Relaxed structures: Ni2Si

Films of Ni2Si with (100) faces were cut to different thicknesses. Each has the bulk's composition, and bare surfaces. The in-plane lattice was held at the bulk's, and all atoms relaxed.

The (100) surface of Ni2Si (Pnma), 4.9 Å film, relaxed in PBEsol (VASP):
12
Lattice="3.7004 0 0 0 7.0081 0 0 0 17.4987" pbc="T T F"
Ni 2.775 4.977 6.742
Si 2.775 2.726 7.264
Si 0.925 6.177 7.427
Ni 2.775 0.415 7.59
Ni 0.925 3.947 7.962
Ni 0.925 1.598 8.382
Ni 2.775 5.41 9.116
Ni 2.775 3.061 9.537
Ni 0.925 6.593 9.908
Si 2.775 0.831 10.072
Si 0.925 4.282 10.234
Ni 0.925 2.031 10.756

The (100) surface of Ni2Si (Pnma), 7.4 Å film, relaxed in PBEsol (VASP):
18
Lattice="3.7004 0 0 0 7.0081 0 0 0 19.9565" pbc="T T F"
Ni 2.775 4.904 6.72
Ni 2.775 0.403 7.326
Si 2.775 2.718 7.369
Si 0.925 6.139 7.376
Ni 0.925 3.945 8.052
Ni 0.925 1.526 8.426
Ni 2.775 5.55 9.04
Si 2.775 0.823 9.665
Ni 2.775 3.11 9.651
Si 0.925 4.327 10.292
Ni 0.925 6.614 10.306
Ni 0.925 2.046 10.917
Ni 2.775 5.03 11.531
Ni 2.775 0.441 11.904
Si 2.775 2.635 12.58
Ni 0.925 3.907 12.631
Si 0.925 6.222 12.588
Ni 0.925 1.4 13.237

The (100) surface of Ni2Si (Pnma), 9.8 Å film, relaxed in PBEsol (VASP):
24
Lattice="3.7004 0 0 0 7.0081 0 0 0 22.4143" pbc="T T F"
Ni 2.775 4.846 6.704
Ni 2.775 0.351 7.328
Si 2.775 2.65 7.341
Si 0.925 6.077 7.355
Ni 0.925 3.867 8.008
Ni 0.925 1.451 8.467
Ni 2.775 5.519 9.02
Ni 2.775 3.052 9.628
Si 2.775 0.74 9.703
Si 0.925 4.31 10.217
Ni 0.925 6.567 10.417
Ni 0.925 2.03 10.945
Ni 2.775 4.978 11.47
Ni 2.775 0.441 11.997
Si 2.775 2.698 12.198
Si 0.925 6.268 12.711
Ni 0.925 3.956 12.786
Ni 0.925 1.489 13.394
Ni 2.775 5.558 13.947
Ni 2.775 3.141 14.407
Si 2.775 0.931 15.059
Si 0.925 4.358 15.074
Ni 0.925 6.657 15.087
Ni 0.925 2.162 15.71
